Relaxed structures: Ru4CoPtAl6

Biaxial strain was applied to Ru4CoPtAl6 in the (001) plane. Positive strain is tensile. The atoms and the rest of the lattice relaxed, so that the only stress is the imposed one.

Ru4CoPtAl6 (P4/mmm), relaxed in PBEsol (VASP):
{"group": "P4/mmm", "cell": {"a": 2.978, "c": 17.652}, "sites": [["Al", "2g", 0, 0, 0.0789], ["Al", "2g", 0, 0, 0.2451], ["Al", "2g", 0, 0, 0.4083], ["Co", "1c", 0.5, 0.5, 0], ["Pt", "1d", 0.5, 0.5, 0.5], ["Ru", "2h", 0.5, 0.5, 0.1607], ["Ru", "2h", 0.5, 0.5, 0.3306]]}

Ru4CoPtAl6 (P4/mmm), -1% biaxial strain in the (001) plane, relaxed in r2SCAN (VASP):
{"group": "P4/mmm", "cell": {"a": 2.954, "c": 17.834}, "sites": [["Al", "2g", 0, 0, 0.0787], ["Al", "2g", 0, 0, 0.2449], ["Al", "2g", 0, 0, 0.4077], ["Co", "1c", 0.5, 0.5, 0], ["Pt", "1d", 0.5, 0.5, 0.5], ["Ru", "2h", 0.5, 0.5, 0.1606], ["Ru", "2h", 0.5, 0.5, 0.3305]]}

Ru4CoPtAl6 (P4/mmm), -1% biaxial strain in the (001) plane, relaxed in PBEsol (VASP):
{"group": "P4/mmm", "cell": {"a": 2.948, "c": 17.809}, "sites": [["Al", "2g", 0, 0, 0.0785], ["Al", "2g", 0, 0, 0.2449], ["Al", "2g", 0, 0, 0.4081], ["Co", "1c", 0.5, 0.5, 0], ["Pt", "1d", 0.5, 0.5, 0.5], ["Ru", "2h", 0.5, 0.5, 0.1605], ["Ru", "2h", 0.5, 0.5, 0.3303]]}

Ru4CoPtAl6 (P4/mmm), -0.5% biaxial strain in the (001) plane, relaxed in r2SCAN (VASP):
{"group": "P4/mmm", "cell": {"a": 2.968, "c": 17.76}, "sites": [["Al", "2g", 0, 0, 0.0789], ["Al", "2g", 0, 0, 0.245], ["Al", "2g", 0, 0, 0.4078], ["Co", "1c", 0.5, 0.5, 0], ["Pt", "1d", 0.5, 0.5, 0.5], ["Ru", "2h", 0.5, 0.5, 0.1606], ["Ru", "2h", 0.5, 0.5, 0.3306]]}

Ru4CoPtAl6 (P4/mmm), -0.5% biaxial strain in the (001) plane, relaxed in PBEsol (VASP):
{"group": "P4/mmm", "cell": {"a": 2.963, "c": 17.73}, "sites": [["Al", "2g", 0, 0, 0.0787], ["Al", "2g", 0, 0, 0.245], ["Al", "2g", 0, 0, 0.4082], ["Co", "1c", 0.5, 0.5, 0], ["Pt", "1d", 0.5, 0.5, 0.5], ["Ru", "2h", 0.5, 0.5, 0.1606], ["Ru", "2h", 0.5, 0.5, 0.3305]]}

Ru4CoPtAl6 (P4/mmm), +0.5% biaxial strain in the (001) plane, relaxed in r2SCAN (VASP):
{"group": "P4/mmm", "cell": {"a": 2.998, "c": 17.617}, "sites": [["Al", "2g", 0, 0, 0.0794], ["Al", "2g", 0, 0, 0.2452], ["Al", "2g", 0, 0, 0.4079], ["Co", "1c", 0.5, 0.5, 0], ["Pt", "1d", 0.5, 0.5, 0.5], ["Ru", "2h", 0.5, 0.5, 0.1607], ["Ru", "2h", 0.5, 0.5, 0.3308]]}

Ru4CoPtAl6 (P4/mmm), +0.5% biaxial strain in the (001) plane, relaxed in PBEsol (VASP):
{"group": "P4/mmm", "cell": {"a": 2.993, "c": 17.577}, "sites": [["Al", "2g", 0, 0, 0.0792], ["Al", "2g", 0, 0, 0.2452], ["Al", "2g", 0, 0, 0.4084], ["Co", "1c", 0.5, 0.5, 0], ["Pt", "1d", 0.5, 0.5, 0.5], ["Ru", "2h", 0.5, 0.5, 0.1608], ["Ru", "2h", 0.5, 0.5, 0.3307]]}

Ru4CoPtAl6 (P4/mmm), +1% biaxial strain in the (001) plane, relaxed in r2SCAN (VASP):
{"group": "P4/mmm", "cell": {"a": 3.013, "c": 17.551}, "sites": [["Al", "2g", 0, 0, 0.0796], ["Al", "2g", 0, 0, 0.2452], ["Al", "2g", 0, 0, 0.408], ["Co", "1c", 0.5, 0.5, 0], ["Pt", "1d", 0.5, 0.5, 0.5], ["Ru", "2h", 0.5, 0.5, 0.1608], ["Ru", "2h", 0.5, 0.5, 0.3309]]}

Ru4CoPtAl6 (P4/mmm), +1% biaxial strain in the (001) plane, relaxed in PBEsol (VASP):
{"group": "P4/mmm", "cell": {"a": 3.008, "c": 17.506}, "sites": [["Al", "2g", 0, 0, 0.0794], ["Al", "2g", 0, 0, 0.2453], ["Al", "2g", 0, 0, 0.4085], ["Co", "1c", 0.5, 0.5, 0], ["Pt", "1d", 0.5, 0.5, 0.5], ["Ru", "2h", 0.5, 0.5, 0.1608], ["Ru", "2h", 0.5, 0.5, 0.3307]]}

Ru4CoPtAl6 (P4/mmm), +1% biaxial strain in the (001) plane, other dimensions held, relaxed in r2SCAN (VASP):
{"group": "P4/mmm", "cell": {"a": 3.013, "c": 17.687}, "sites": [["Al", "2g", 0, 0, 0.0796], ["Al", "2g", 0, 0, 0.2452], ["Al", "2g", 0, 0, 0.4079], ["Co", "1c", 0.5, 0.5, 0], ["Pt", "1d", 0.5, 0.5, 0.5], ["Ru", "2h", 0.5, 0.5, 0.1608], ["Ru", "2h", 0.5, 0.5, 0.3309]]}

Ru4CoPtAl6 (P4/mmm), +1% biaxial strain in the (001) plane, other dimensions held, relaxed in PBEsol (VASP):
{"group": "P4/mmm", "cell": {"a": 3.008, "c": 17.652}, "sites": [["Al", "2g", 0, 0, 0.0794], ["Al", "2g", 0, 0, 0.2453], ["Al", "2g", 0, 0, 0.4083], ["Co", "1c", 0.5, 0.5, 0], ["Pt", "1d", 0.5, 0.5, 0.5], ["Ru", "2h", 0.5, 0.5, 0.1608], ["Ru", "2h", 0.5, 0.5, 0.3308]]}
